Crystal record: HfZrTaN3 (C2/c)

This crystal was derived from Hf2NbN3 (Immm; itself made from HfN by substitution) by replacing Nb by Ta, then replacing 50% of the Hf by Zr in an ordered pattern.

Our DFT code relaxed the cell in r2SCAN, with our DFT code's soft PAW datasets, plane waves to 500 eV, Gaussian smearing of 0.1 eV. A copy was also relaxed with the hybrid HSE06 (our DFT code), the machine-learned potential PET-OMAD-S and LDA (VASP).

Computing times, on virtual CPUs of a shared AMD EPYC server
Method | k-points | One run
r2SCAN (our DFT code) | 7×6×7 | 2.4 min on 1 CPU
LDA (VASP) | 7×6×7 | not given
r2SCAN+rVV10 (our DFT code) | 7×6×7 | 91 s on 1 CPU
HSE06 (our DFT code) | 7×6×7 | 2.7 min on 8 CPUs
PET-OMAD-S | n/a | under 1 s on 1 CPU
One run is the wall time to compute the 12-atom cell from scratch, at fixed geometry with those k-points, plus any analysis of its bands, orbitals and charges, which differs between methods.

HSE06 tends to make a metal's bands too wide and its moments too large, so a GGA is often nearer to measurement. The density of states is a broadened average over interpolated bands, and can be 20% or more from the value at the Fermi level itself.

data_HfZrTaN3
_symmetry_space_group_name_H-M 'C2/c'
_symmetry_Int_Tables_number 15
_cell_length_a 5.517
_cell_length_b 9.532
_cell_length_c 5.504
_cell_angle_alpha 90
_cell_angle_beta 109.26
_cell_angle_gamma 90
loop_
_atom_site_label
_atom_site_fract_x
_atom_site_fract_y
_atom_site_fract_z
N1 0.2599 0.0845 0.0046
N2 0.25 0.75 0
Ta1 0 0.2472 0.75
Zr1 0 0.0841 0.25
Hf1 0 0.4124 0.25

At 0 K, r2SCAN finds it unstable, with imaginary vibration at the zone centre (down to 99i cm⁻¹).

Property | Method and value
Formation energy (eV/atom) | r2SCAN gives −1.606, HSE06 gives −1.515, PET-OMAD-S gives −1.680, LDA gives −1.911
Volume per atom (Å³) | r2SCAN gives 11.38, HSE06 gives 11.27, PET-OMAD-S gives 11.16, LDA gives 10.98
Density of states within 0.4 eV of E_F (states/eV per atom) | r2SCAN gives 0.34, HSE06 gives 0.29, LDA gives 0.34

It has no band gap in r2SCAN, and the states at the Fermi level are mainly Ta d and Zr d. It has none in HSE06 either.